Computed properties of Ag2CuAl2 (C2/m)

The starting structure is that of Ag (Fm-3m), with 1/5 of the Ag replaced by Cu and 2/5 of the Ag replaced by Al in one ordered arrangement.

GPAW relaxed the cell in PBE, with GPAW's PBE PAW data sets, plane waves to 550 eV, Gaussian smearing of 0.1 eV. A copy was also relaxed with the machine-learned potential PET-OMat-S.

Computing times, on virtual CPUs of a shared server
Method | k-points | One run
PBE (GPAW) | 12×12×9 | 2.8 min on 8 CPUs
PET-OMat-S | n/a | under 1 s on 1 CPU
One run is the wall time to compute the 5-atom cell from scratch, at fixed geometry with those k-points, plus any analysis of its bands, orbitals and charges, which differs between methods.

The density of states is a broadened average over interpolated bands, and can be 20% or more from the value at the Fermi level itself.

data_Ag2CuAl2
_symmetry_space_group_name_H-M 'C2/m'
_symmetry_Int_Tables_number 12
_cell_length_a 8.832
_cell_length_b 3.861
_cell_length_c 6.362
_cell_angle_alpha 90
_cell_angle_beta 133.84
_cell_angle_gamma 90
loop_
_atom_site_label
_atom_site_fract_x
_atom_site_fract_y
_atom_site_fract_z
Al1 0.0957 0 0.3041
Cu1 0 0.5 0.5
Ag1 0.7068 0 0.1188

Formation energy (eV/atom): PBE gives −0.065, PET-OMat-S gives −0.070
Volume per atom (Å³): PBE gives 15.65, PET-OMat-S gives 15.57
Bulk modulus (GPa): PET-OMat-S gives 95
Density of states at E_F (states/eV per atom): PBE gives 0.27
Shear modulus (GPa): PET-OMat-S gives 23
Highest phonon at Γ (cm⁻¹): PET-OMat-S gives 269

It has no band gap in PBE. The force field EAM disagrees on the bulk modulus, giving 123 GPa.

At 0 K, local-orbital PBE in the program SIESTA finds no imaginary vibration at the zone centre.